Relaxed structures: BaZrO2

A uniaxial stress strained BaZrO2 along [0001]. Positive strain is tensile. Indices refer to the conventional cell of the ordered crystal (R3m). The atoms and the rest of the lattice relaxed, so that the only stress is the imposed one.

BaZrO2 (R3m), -1% uniaxial strain along [0001], relaxed in PBE (VASP):
{"group": "R3m", "cell": {"a": 3.75, "c": 20.536}, "sites": [["Ba", "3a", 0, 0, 0.0021], ["O", "3a", 0, 0, 0.4079], ["O", "3a", 0, 0, 0.8364], ["Zr", "3a", 0, 0, 0.5036]]}

BaZrO2 (R3m), -2% uniaxial strain along [0001], relaxed in PBE (VASP):
{"group": "R3m", "cell": {"a": 3.756, "c": 20.328}, "sites": [["Ba", "3a", 0, 0, 0.0013], ["O", "3a", 0, 0, 0.4075], ["O", "3a", 0, 0, 0.8371], ["Zr", "3a", 0, 0, 0.504]]}

BaZrO2 (R3m), -3% uniaxial strain along [0001], relaxed in PBE (VASP):
{"group": "R3m", "cell": {"a": 3.762, "c": 20.121}, "sites": [["Ba", "3a", 0, 0, 0.9995], ["O", "3a", 0, 0, 0.1622], ["O", "3a", 0, 0, 0.5928], ["Zr", "3a", 0, 0, 0.4955]]}

BaZrO2 (R3m), -3% uniaxial strain along [0001], other dimensions held, relaxed in PBE (VASP):
{"group": "R3m", "cell": {"a": 3.745, "c": 20.121}, "sites": [["Ba", "3a", 0, 0, 0.0004], ["O", "3a", 0, 0, 0.4072], ["O", "3a", 0, 0, 0.8378], ["Zr", "3a", 0, 0, 0.5046]]}
